Relaxed structures: Li2TeO3

Superlattices of Li2TeO3 and Li2SeO3 were built with (001) interfaces. Each has n planes of Te and then n of Se, and n was varied. Indices refer to the conventional cell of the ordered crystal (Cc). Each stands free: its atoms and lattice relaxed, so the two kinds of layer share one in-plane lattice. The two pure crystals are given unstrained, in the same structure.

Li4TeSeO6 (P1), 2 + 2 superlattice, relaxed in LDA (VASP):
24
Lattice="5.2722 0.0028 -0.012 -2.58 4.5982 -0.0245 -0.31 -0.5609 11.1813" pbc="T T T"
O 1.641 0.918 0.341
O -1.071 2.254 0.515
Te 1.039 4.277 2.179
Li 1.185 1.202 2.39
Li -1.401 2.623 2.465
O -2.42 4.239 2.641
O 0.491 2.779 3.203
O 3.023 1.09 3.341
Se -1.408 4.075 5.05
Li 1.12 2.612 5.066
Li 3.634 1.081 5.172
O 0.315 0.893 5.504
O 2.904 2.894 5.874
O 0.021 4.184 6.06
Se -0.368 1.857 7.783
Li 2.426 3.367 7.767
Li 2.386 0.153 7.902
O 1.305 1.835 8.168
O 4.385 0.428 8.597
O -0.988 3.124 8.834
Te 2.394 1.551 10.504
Li -0.367 0.195 10.73
Li -0.462 3.181 10.753
O 1.475 3.137 10.903
